Crystal record: TiCu2F8 (P-3m1)

This crystal was modelled from TiAg2F8 (P-3m1) by replacing Ag by Cu.

r2SCAN: meta-GGA DFT (VASP), gave the structure
HSE06: hybrid DFT (VASP), at the r2SCAN geometry
PBEsol: plane-wave DFT (Quantum ESPRESSO), relaxed for itself

Computing times, on virtual CPUs of a shared Intel Xeon server
Method | k-points | One run
r2SCAN (VASP) | 6×6×8 | not given
PBEsol (Quantum ESPRESSO) | 6×6×8 | 2 min on 8 CPUs
r2SCAN+SOC (VASP) | 6×6×8 | not given
mBEEF (VASP) | 6×6×8 | not given
HSE06 (VASP) | 6×6×8 | not given
HSE12s (VASP) | 3×3×4 | not given
PBEsol+DMFT (w2dynamics) | 8×6×6 | not given
One run is the wall time to compute the 11-atom cell from scratch, at fixed geometry with those k-points, plus any analysis of its bands, orbitals and charges, which differs between methods. HSE06 (VASP) takes its exact exchange from every second k-point along each axis. DMFT's k-points and times are for primitive cells, which can have fewer atoms, and one run covers its bands and all the iterations of its loop.

A machine-learned potential finds that this structure, once disturbed, distorts and gains at least 80 meV per atom. The spins were started parallel, and another order may lie lower.

Method | Band gap (eV) | Formation energy (eV/atom) | Spin moment per atom (μB) | Volume per atom (Å³)
r2SCAN | 0.67 | −2.536 | 0.18 | 11.86
HSE06 | 4.13 | n/a | 0.18 | n/a
PBEsol | 0.00 | n/a | 0.04 | n/a

In r2SCAN the valence edge is mainly Cu d; the conduction edge is mainly Cu d. The hybrid HSE12s in the program VASP disagrees on the band gap, giving 5.94 eV. r2SCAN in the program GPAW has no result, as it didn't converge within the allowed steps. rSCAN in the program GPAW has no result, as it didn't converge within the allowed steps. Dynamical mean-field theory (PBEsol+DMFT in w2dynamics; U = 9.4 eV and J = 0.98 eV on Cu d; a static U of 12 eV on F p) describes the paramagnet at 600 K. Such results depend on U and J, and a gap is typically 0.6 eV off. The paramagnet is an insulator, whose states are 57% Cu d just below the gap and 1% just above. It has a gap of about 3.1 eV and unscreened d moments of up to 1.0 μB.

At 0 K, the machine-learned potential SevenNet-0 finds it unstable against strain.

data_TiCu2F8
_symmetry_space_group_name_H-M 'P-3m1'
_symmetry_Int_Tables_number 164
_cell_length_a 6.215
_cell_length_b 6.215
_cell_length_c 3.902
_cell_angle_alpha 90
_cell_angle_beta 90
_cell_angle_gamma 120
loop_
_atom_site_label
_atom_site_fract_x
_atom_site_fract_y
_atom_site_fract_z
F1 0.6667 0.3333 0.2486
F2 0.1487 0.2975 0.2507
Ti1 0 0 0
Cu1 0.3333 0.6667 0.2511